Relaxed structures: CoFe

In CoFe, every Fe atom was replaced by Mo, Pd, Ag or Pt. Each began in the structure of CoFe, and the atoms and the lattice relaxed within its symmetry.

CoMo (Pm-3m), spin-polarized, not the ground state, unstable to distortion according to a learned potential, relaxed in r2SCAN+rVV10 (VASP) (doubtful):
{"group": "Pm-3m", "cell": {"a": 2.992}, "sites": [["Co", "1a", 0, 0, 0], ["Mo", "1b", 0.5, 0.5, 0.5]]}

CoPd (Pm-3m), spin-polarized, unstable to distortion according to a learned potential, relaxed in PBEsol (Quantum ESPRESSO):
{"group": "Pm-3m", "cell": {"a": 2.954}, "sites": [["Co", "1a", 0, 0, 0], ["Pd", "1b", 0.5, 0.5, 0.5]]}

CoPd (Pm-3m), spin-polarized, unstable to distortion according to a learned potential, relaxed in r2SCAN+rVV10 (VASP):
{"group": "Pm-3m", "cell": {"a": 3.006}, "sites": [["Co", "1a", 0, 0, 0], ["Pd", "1b", 0.5, 0.5, 0.5]]}

CoAg (Pm-3m), spin-polarized, unstable to distortion according to a learned potential, relaxed in PBEsol (Quantum ESPRESSO):
{"group": "Pm-3m", "cell": {"a": 3.013}, "sites": [["Ag", "1b", 0.5, 0.5, 0.5], ["Co", "1a", 0, 0, 0]]}

CoPt (Pm-3m), spin-polarized, unstable to distortion according to a learned potential, relaxed in r2SCAN+rVV10 (VASP):
{"group": "Pm-3m", "cell": {"a": 3.015}, "sites": [["Co", "1a", 0, 0, 0], ["Pt", "1b", 0.5, 0.5, 0.5]]}

CoPd (Pm-3m), held on the lattice of CoFe, spin-polarized, relaxed in PBEsol (Quantum ESPRESSO):
{"group": "Pm-3m", "cell": {"a": 2.8}, "sites": [["Co", "1a", 0, 0, 0], ["Pd", "1b", 0.5, 0.5, 0.5]]}

CoPd (Pm-3m), held on the lattice of CoFe, spin-polarized, relaxed in PBE (VASP):
{"group": "Pm-3m", "cell": {"a": 2.841}, "sites": [["Co", "1a", 0, 0, 0], ["Pd", "1b", 0.5, 0.5, 0.5]]}

CoPd (Pm-3m), held on the lattice of CoFe, spin-polarized, relaxed in r2SCAN+rVV10 (VASP):
{"group": "Pm-3m", "cell": {"a": 2.829}, "sites": [["Co", "1a", 0, 0, 0], ["Pd", "1b", 0.5, 0.5, 0.5]]}
